Relaxed structures: CrGaB2O6

A uniaxial stress strained CrGaB2O6 along [0001]. Positive strain is tensile. The atoms and the rest of the lattice relaxed, so that the only stress is the imposed one.

CrGaB2O6 (R-3), spin-polarized, relaxed in WC (GPAW):
{"group": "R-3", "cell": {"a": 4.592, "c": 14.22}, "sites": [["B", "6c", 0, 0, 0.2498], ["Cr", "3b", 0, 0, 0.5], ["Ga", "3a", 0, 0, 0], ["O", "18f", 0.0034, 0.7012, 0.2498]]}

CrGaB2O6 (R-3), +0.75% uniaxial strain along [0001], spin-polarized, relaxed in PBEsol (VASP):
{"group": "R-3", "cell": {"a": 4.575, "c": 14.275}, "sites": [["B", "6c", 0, 0, 0.2499], ["Cr", "3b", 0, 0, 0.5], ["Ga", "3a", 0, 0, 0], ["O", "18f", 0.0016, 0.303, 0.25]]}

CrGaB2O6 (R-3), +1.5% uniaxial strain along [0001], spin-polarized, relaxed in PBEsol (VASP):
{"group": "R-3", "cell": {"a": 4.568, "c": 14.381}, "sites": [["B", "6c", 0, 0, 0.2499], ["Cr", "3b", 0, 0, 0.5], ["Ga", "3a", 0, 0, 0], ["O", "18f", 0.0016, 0.6982, 0.25]]}

CrGaB2O6 (R-3), +2.25% uniaxial strain along [0001], spin-polarized, relaxed in PBEsol (VASP):
{"group": "R-3", "cell": {"a": 4.562, "c": 14.487}, "sites": [["B", "6c", 0, 0, 0.2499], ["Cr", "3b", 0, 0, 0.5], ["Ga", "3a", 0, 0, 0], ["O", "18f", 0.0018, 0.6979, 0.2501]]}

CrGaB2O6 (R-3), +2.25% uniaxial strain along [0001], spin-polarized, relaxed in WC (GPAW):
{"group": "R-3", "cell": {"a": 4.57, "c": 14.538}, "sites": [["B", "6c", 0, 0, 0.2497], ["Cr", "3b", 0, 0, 0.5], ["Ga", "3a", 0, 0, 0], ["O", "18f", 0.0035, 0.3037, 0.2498]]}

CrGaB2O6 (R-3), +2.25% uniaxial strain along [0001], other dimensions held, spin-polarized, relaxed in PBEsol (VASP):
{"group": "R-3", "cell": {"a": 4.582, "c": 14.487}, "sites": [["B", "6c", 0, 0, 0.2499], ["Cr", "3b", 0, 0, 0.5], ["Ga", "3a", 0, 0, 0], ["O", "18f", 0.0018, 0.3031, 0.2501]]}
